Relaxed structures: YPaO4

One point defect at a time was put into YPaO4: Pa vacancy; Li interstitial. The perfect cell has 24 atoms. Its lattice was held, and the atoms relaxed.

YPaO4 (I41/amd), relaxed in PBEsol:
{"group": "I4_1/amd", "origin": 2, "cell": {"a": 5.331, "c": 10.648}, "sites": [["O", "16f", 0.2401, 0, 0], ["Pa", "4a", 0, 0.25, 0.875], ["Y", "4b", 0, 0.25, 0.375]]}

A neutral Pa vacancy in YPaO4 (I41/amd), 24-atom cell, spin-polarized, relaxed in PBEsol:
{"group": "C222", "cell": {"a": 7.54, "b": 10.648, "c": 7.54}, "sites": [["O", "8l", 0.0035, 0.1226, 0.7459], ["O", "8l", 0.0128, 0.3654, 0.7405], ["O", "8l", 0.2411, 0.1243, 0.5003], ["O", "8l", 0.2451, 0.1318, 0.9922], ["Pa", "2d", 0, 0, 0.5], ["Pa", "4k", 0.25, 0.25, 0.7516], ["Y", "2a", 0, 0, 0], ["Y", "2c", 0, 0.5, 0.5], ["Y", "4k", 0.25, 0.25, 0.2487]]}

A neutral Li interstitial in YPaO4 (I41/amd), 24-atom cell, spin-polarized, relaxed in PBEsol:
25
Lattice="-2.6657 2.6657 5.324 2.6657 -2.6657 5.324 5.3314 5.3314 0" pbc="T T T"
Y 0 0 0.131
O 1.385 1.343 1.322
O 3.946 3.988 1.322
Pa 2.677 0.062 2.65
Y 0.073 2.673 2.651
Y 5.258 2.658 2.651
Pa 2.654 5.269 2.65
O 1.365 -1.323 3.972
O 1.339 1.298 3.991
O 4 1.293 3.986
O 1.332 4.039 3.986
O 3.992 4.034 3.991
O 3.967 6.654 3.972
Pa 0 0 5.257
Y 2.666 2.666 5.351
O 4.042 1.33 6.634
O 1.29 4.001 6.634
O -1.267 1.307 6.689
O 1.269 1.306 6.671
O 4.063 4.025 6.671
O 6.599 4.024 6.689
Li 0 0 8.129
O 1.303 1.345 9.283
O 4.028 3.987 9.283
Pa 2.666 2.666 10.601
